Relaxed structures: PbSe

Films of PbSe with (110) faces were cut to different thicknesses. Each has the bulk's composition, and bare surfaces. The in-plane lattice was held at the bulk's, and all atoms relaxed.

The (110) surface of PbSe (Fm-3m), 6.4 Å film, relaxed in LDA (GPAW):
6
Lattice="6.0311 0 0 0 4.2646 0 0 0 17.2646" pbc="T T F"
Pb 1.508 1.066 6.608
Se 4.523 1.066 6.588
Se 1.508 3.198 8.632
Pb 4.523 3.198 8.632
Pb 1.508 1.066 10.657
Se 4.523 1.066 10.677

The (110) surface of PbSe (Fm-3m), 10.7 Å film, relaxed in LDA (GPAW):
10
Lattice="6.0311 0 0 0 4.2646 0 0 0 21.5292" pbc="T T F"
Pb 1.508 1.066 6.642
Se 4.523 1.066 6.57
Pb 4.523 3.198 8.532
Se 1.508 3.198 8.573
Pb 1.508 1.066 10.765
Se 4.523 1.066 10.765
Se 1.508 3.198 12.956
Pb 4.523 3.198 12.997
Pb 1.508 1.066 14.887
Se 4.523 1.066 14.959

The (110) surface of PbSe (Fm-3m), 14.9 Å film, relaxed in LDA (GPAW):
14
Lattice="6.0311 0 0 0 4.2646 0 0 0 25.7938" pbc="T T F"
Se 4.523 1.066 6.547
Pb 1.508 1.066 6.642
Pb 4.523 3.198 8.48
Se 1.508 3.198 8.551
Pb 1.508 1.066 10.814
Se 4.523 1.066 10.786
Se 1.508 3.198 12.897
Pb 4.523 3.198 12.897
Pb 1.508 1.066 14.98
Se 4.523 1.066 15.008
Se 1.508 3.198 17.243
Pb 4.523 3.198 17.314
Pb 1.508 1.066 19.152
Se 4.523 1.066 19.247

The (110) surface of PbSe (Fm-3m), 19.2 Å film, relaxed in LDA (GPAW):
18
Lattice="6.0311 0 0 0 4.2646 0 0 0 30.0584" pbc="T T F"
Se 4.523 1.066 6.536
Pb 1.508 1.066 6.641
Se 1.508 3.198 8.54
Pb 4.523 3.198 8.457
Pb 1.508 1.066 10.835
Se 4.523 1.066 10.79
Se 1.508 3.198 12.88
Pb 4.523 3.198 12.852
Pb 1.508 1.066 15.029
Se 4.523 1.066 15.029
Se 1.508 3.198 17.178
Pb 4.523 3.198 17.207
Pb 1.508 1.066 19.224
Se 4.523 1.066 19.268
Se 1.508 3.198 21.518
Pb 4.523 3.198 21.602
Pb 1.508 1.066 23.417
Se 4.523 1.066 23.523
